Relaxed structures: Hf2ZrSi3N8

Biaxial strain was applied to Hf2ZrSi3N8 in the (010) plane. Positive strain is tensile. Indices refer to the conventional cell of the ordered crystal (P1). The atoms and the rest of the lattice relaxed, so that the only stress is the imposed one.

Hf2ZrSi3N8 (P1), -2% biaxial strain in the (010) plane, relaxed in PBEsol (VASP):
14
Lattice="1.5391 2.0258 5.1789 -5.6356 0.0003 -0.0073 1.5506 -5.3892 0.0045" pbc="T T T"
N -0.188 -0.242 0.367
N -4.403 -2.842 0.457
Si -4.353 -1.111 0.863
Si 0.841 -4.278 1.412
Zr -2.299 -2.986 1.647
N -0.675 -4.181 2.183
N -1.202 -1.556 2.463
N -3.87 -1.217 2.504
N 1.843 -4.04 2.898
Hf 0.288 -2.312 3.504
Hf -2.309 -0.354 3.548
Si 0.126 0.894 4.596
N -0.091 -0.779 4.828
N -1.528 1.462 4.963

Hf2ZrSi3N8 (P1), -1% biaxial strain in the (010) plane, relaxed in PBEsol (VASP):
14
Lattice="1.5527 2.0464 5.1418 -5.6931 0.0003 -0.0053 1.5664 -5.4442 0.0041" pbc="T T T"
N -0.189 -0.25 0.374
N -4.442 -2.865 0.451
Si -4.394 -1.124 0.856
Si 0.857 -4.312 1.397
Zr -2.313 -3.037 1.646
N -0.677 -4.236 2.143
N -1.226 -1.599 2.461
N -3.915 -1.224 2.499
N 1.855 -4.069 2.878
Hf 0.29 -2.324 3.488
Hf -2.329 -0.359 3.509
Si 0.117 0.909 4.573
N -0.101 -0.77 4.79
N -1.55 1.477 4.921

Hf2ZrSi3N8 (P1), +1% biaxial strain in the (010) plane, relaxed in PBEsol (VASP):
14
Lattice="1.5732 2.0958 5.0682 -5.8081 0.0003 0.0069 1.5981 -5.5542 -0.0078" pbc="T T T"
N -4.523 -2.906 0.438
N -0.195 -0.261 0.388
Si -4.476 -1.147 0.842
Si 0.895 -4.374 1.356
Zr -2.327 -3.161 1.643
N -0.675 -4.366 2.035
N -1.283 -1.707 2.467
N -4.017 -1.214 2.492
N 1.874 -4.108 2.831
Hf -2.372 -0.377 3.436
Hf 0.298 -2.322 3.468
Si 0.088 0.957 4.526
N -0.136 -0.733 4.716
N -1.606 1.514 4.832

Hf2ZrSi3N8 (P1), +2% biaxial strain in the (010) plane, relaxed in PBEsol (VASP):
14
Lattice="1.5775 2.1314 5.0331 -5.8655 0.0003 0.0201 1.614 -5.6092 -0.0276" pbc="T T T"
N -4.567 -2.923 0.426
N -0.202 -0.263 0.397
Si -4.52 -1.156 0.832
Si 0.911 -4.4 1.325
Zr -2.327 -3.233 1.643
N -0.681 -4.449 1.949
N -1.312 -1.772 2.485
N -4.071 -1.195 2.485
N 1.878 -4.116 2.796
Hf -2.392 -0.386 3.4
Hf 0.308 -2.292 3.471
Si 0.064 0.997 4.505
N -0.16 -0.696 4.684
N -1.646 1.541 4.781

Hf2ZrSi3N8 (P1), +2% biaxial strain in the (010) plane, other dimensions held, relaxed in PBEsol (VASP):
14
Lattice="1.5949 2.1109 5.1044 -5.8657 0.0003 0 1.6139 -5.6092 0.0001" pbc="T T T"
N -4.546 -2.94 0.427
N -0.207 -0.279 0.411
Si -4.518 -1.17 0.828
Si 0.923 -4.409 1.373
Zr -2.31 -3.23 1.658
N -0.666 -4.446 2.018
N -4.079 -1.204 2.49
N -1.319 -1.775 2.551
N 1.894 -4.12 2.858
Hf -2.422 -0.396 3.435
Hf 0.309 -2.308 3.527
Si 0.081 0.98 4.552
N -0.105 -0.715 4.766
N -1.632 1.525 4.837
